BaRhBiO6 (P312)

The starting structure is a calculated one from the Alexandria database (agm005082621).

The geometry is from PBEsol (our DFT code, 420 eV cutoff) under symmetry constraints. Values from the machine-learned potential SevenNet-l3i5 follow a separate relaxation.

Computing times, on virtual CPUs of a shared AMD EPYC server
Method | k-points | One run
PBEsol (our DFT code) | 5×5×4 | 41 s on 1 CPU
r2SCAN (VASP) | 5×5×4 | not given
HSE06 (our DFT code) | 3×3×3 | 1.7 min on 1 CPU
sX-LDA (VASP) | 3×3×3 | not given
HSE06 (VASP) | 3×3×3 | not given
SevenNet-l3i5 | n/a | under 1 s on 1 CPU
PBEsol+DMFT (w2dynamics) | 8×8×6 | not given
One run is the wall time to compute the 9-atom cell from scratch, at fixed geometry with those k-points, plus any analysis of its bands, orbitals and charges, which differs between methods. DMFT's k-points and times are for primitive cells, which can have fewer atoms, and one run covers its bands and all the iterations of its loop.

PBEsol often misses the gap of magnetic compounds like this one. Bulk BaRhBiO6 was computed with parallel spins. At its relaxed geometry under PBEsol, the lower of two antiparallel starts ends within 15 meV per magnetic atom, so the true order is left open.

data_BaRhBiO6
_symmetry_space_group_name_H-M 'P312'
_symmetry_Int_Tables_number 149
_cell_length_a 5.424
_cell_length_b 5.424
_cell_length_c 5.669
_cell_angle_alpha 90
_cell_angle_beta 90
_cell_angle_gamma 120
loop_
_atom_site_label
_atom_site_fract_x
_atom_site_fract_y
_atom_site_fract_z
O1 0.6365 0.0276 0.3015
Rh1 0.6667 0.3333 0.5
Ba1 0 0 0
Bi1 0.3333 0.6667 0.5

Ba has 6 O at 2.67 Å; Bi has 6 O at 2.14 Å; Rh has 6 O at 1.94 Å.

At 0 K, PBEsol finds no imaginary vibration at the zone centre.

Property | PBEsol | SevenNet-l3i5
Formation energy (eV/atom) | −1.319 | −1.257
Spin moment per atom (μB) | 0.22 | n/a
Volume per atom (Å³) | 16.05 | 16.87
Bulk modulus (GPa) | 82 | 72
Shear modulus (GPa) | 30 | 30
Debye temperature from elasticity (K) | 290 | 292
Highest TO phonon at Γ (cm⁻¹) | 621 | 573

It has no band gap in PBEsol. Dynamical mean-field theory (PBEsol+DMFT in w2dynamics; U = 4.5 eV and J = 0.67 eV on Rh d; a static U of 8 eV on O p) describes the paramagnet at 600 K. Such results depend on U and J, and some true Mott insulators stay metals. The paramagnet is a bad metal, in which d electrons of Rh scatter too strongly to form quasiparticles, so it has no mass enhancement. It has unscreened d moments of up to 1.2 μB.